Computed properties of SnC2O6 (C2)

This crystal was built from SnSi2O6 (C2; itself made from SiO2 by substitution) by replacing Si by C.

We optimised the atoms and lattice with plane-wave PBEsol in VASP, keeping the symmetry. We then ran the hybrid HSE06@PBE (GPAW) on the result. For comparison we relaxed it with the machine-learned potential MACE-MPA-0.

Computing times, on virtual CPUs of a shared server
Method | k-points | One run
PBEsol (VASP) | 6×6×5 | not given
HSE06@PBE (GPAW) | 4×4×3 | 4.4 min on 2 CPUs
MACE-MPA-0 | n/a | under 1 s on 1 CPU
One run is the wall time to compute the 9-atom cell from scratch, at fixed geometry with those k-points, plus any analysis of its bands, orbitals and charges, which differs between methods.

The formation energy's elemental references include diamond-cubic C. In PBEsol, the valence edge lies off the points of symmetry and was only roughly located, which at times puts the hole mass 10% or more off.

The crystal is monoclinic (C2). Its primitive cell in extended XYZ format, in Å:
9
Lattice="4.3193 2.0397 0.0431 4.3193 -2.0397 0.0431 -0.062 0 -5.0493" pbc="T T T"
O 5.032 0.947 -1.119
O 6.432 0.472 -4.454
O 5.657 -1.375 -3.335
O 2.145 0.472 -0.509
O 3.545 0.947 -3.844
O 2.919 -1.375 -1.628
C 6.585 -0.94 -4.249
C 1.992 -0.94 -0.714
Sn 4.288 -0.249 -2.482

Sn has 4 O at 1.96 to 1.97 Å; C has 4 O at 1.36 to 1.43 Å.

Property | Method and value
Band gap (eV) | PBEsol gives 2.68, HSE06@PBE gives 4.63
Formation energy (eV/atom) | PBEsol gives −1.162, MACE-MPA-0 gives −1.200
Volume per atom (Å³) | PBEsol gives 9.88, MACE-MPA-0 gives 10.67
Bulk modulus (GPa) | MACE-MPA-0 gives 83
Harmonic-mean electron mass (m_e) | PBEsol gives 0.661
Harmonic-mean hole mass (m_e) | PBEsol gives 2.07

In PBEsol the gap is indirect; the valence edge is mainly O p; the conduction edge is mainly Sn s, O p and O s.

At 0 K, MACE-MPA-0 finds no imaginary vibration in a supercell of 72 atoms.